Relaxed structures: PtS2F2

Hydrostatic pressure was applied to PtS2F2. The atoms and the lattice relaxed at each pressure.

PtS2F2 (C2/m), unstable to distortion according to a learned potential, relaxed in rev-vdW-DF2 (Quantum ESPRESSO) (doubtful: two programs disagree under rev-vdW-DF2):
{"group": "C2/m", "cell": {"a": 7.279, "b": 3.142, "c": 8.876, "beta": 107.66}, "sites": [["F", "4i", 0.0492, 0.5, 0.1518], ["Pt", "2a", 0, 0, 0], ["S", "4i", 0.1284, 0.5, 0.5704]]}

PtS2F2 (C2/m), unstable to distortion according to a learned potential, relaxed in optB88-vdW (SIESTA):
{"group": "C2/m", "cell": {"a": 7.218, "b": 3.185, "c": 8.722, "beta": 107.91}, "sites": [["F", "4i", 0.0497, 0.5, 0.1557], ["Pt", "2a", 0, 0, 0], ["S", "4i", 0.131, 0.5, 0.5742]]}

PtS2F2 (C2/m), at 1.5 GPa, relaxed in r2SCAN+rVV10 (VASP):
{"group": "C2/m", "cell": {"a": 6.948, "b": 3.133, "c": 8.54, "beta": 107.91}, "sites": [["F", "4i", 0.0533, 0.5, 0.1571], ["Pt", "2a", 0, 0, 0], ["S", "4i", 0.1325, 0.5, 0.5726]]}

PtS2F2 (C2/m), at 1.5 GPa, relaxed in rev-vdW-DF2 (Quantum ESPRESSO):
{"group": "C2/m", "cell": {"a": 7.034, "b": 3.139, "c": 8.608, "beta": 107.77}, "sites": [["F", "4i", 0.049, 0.5, 0.1565], ["Pt", "2a", 0, 0, 0], ["S", "4i", 0.1324, 0.5, 0.5733]]}

PtS2F2 (C2/m), at 1.5 GPa, relaxed in optB88-vdW (SIESTA):
{"group": "C2/m", "cell": {"a": 6.988, "b": 3.183, "c": 8.516, "beta": 107.55}, "sites": [["F", "4i", 0.052, 0.5, 0.1591], ["Pt", "2a", 0, 0, 0], ["S", "4i", 0.134, 0.5, 0.5765]]}

PtS2F2 (C2/m), at 3 GPa, relaxed in r2SCAN+rVV10 (VASP):
{"group": "C2/m", "cell": {"a": 6.798, "b": 3.127, "c": 8.409, "beta": 107.99}, "sites": [["F", "4i", 0.052, 0.5, 0.1595], ["Pt", "2a", 0, 0, 0], ["S", "4i", 0.135, 0.5, 0.5743]]}

PtS2F2 (C2/m), at 3 GPa, relaxed in rev-vdW-DF2 (Quantum ESPRESSO):
{"group": "C2/m", "cell": {"a": 6.856, "b": 3.133, "c": 8.456, "beta": 107.71}, "sites": [["F", "4i", 0.0495, 0.5, 0.1594], ["Pt", "2a", 0, 0, 0], ["S", "4i", 0.1349, 0.5, 0.5755]]}

PtS2F2 (C2/m), at 3 GPa, relaxed in optB88-vdW (SIESTA):
{"group": "C2/m", "cell": {"a": 6.831, "b": 3.176, "c": 8.428, "beta": 108.47}, "sites": [["F", "4i", 0.0437, 0.5, 0.161], ["Pt", "2a", 0, 0, 0], ["S", "4i", 0.1379, 0.5, 0.5786]]}

PtS2F2 (C2/m), at 4.5 GPa, relaxed in r2SCAN+rVV10 (VASP) (doubtful: two programs disagree under rev-vdW-DF2):
{"group": "C2/m", "cell": {"a": 6.669, "b": 3.121, "c": 8.308, "beta": 107.77}, "sites": [["F", "4i", 0.0528, 0.5, 0.1614], ["Pt", "2a", 0, 0, 0], ["S", "4i", 0.1366, 0.5, 0.5758]]}

PtS2F2 (C2/m), at 4.5 GPa, relaxed in rev-vdW-DF2 (Quantum ESPRESSO) (doubtful: two programs disagree under rev-vdW-DF2):
{"group": "C2/m", "cell": {"a": 6.709, "b": 3.125, "c": 8.346, "beta": 107.47}, "sites": [["F", "4i", 0.0511, 0.5, 0.1616], ["Pt", "2a", 0, 0, 0], ["S", "4i", 0.1366, 0.5, 0.5773]]}

PtS2F2 (C2/m), at 4.5 GPa, relaxed in optB88-vdW (SIESTA):
{"group": "C2/m", "cell": {"a": 6.686, "b": 3.169, "c": 8.321, "beta": 107.68}, "sites": [["F", "4i", 0.0497, 0.5, 0.163], ["Pt", "2a", 0, 0, 0], ["S", "4i", 0.1387, 0.5, 0.5799]]}
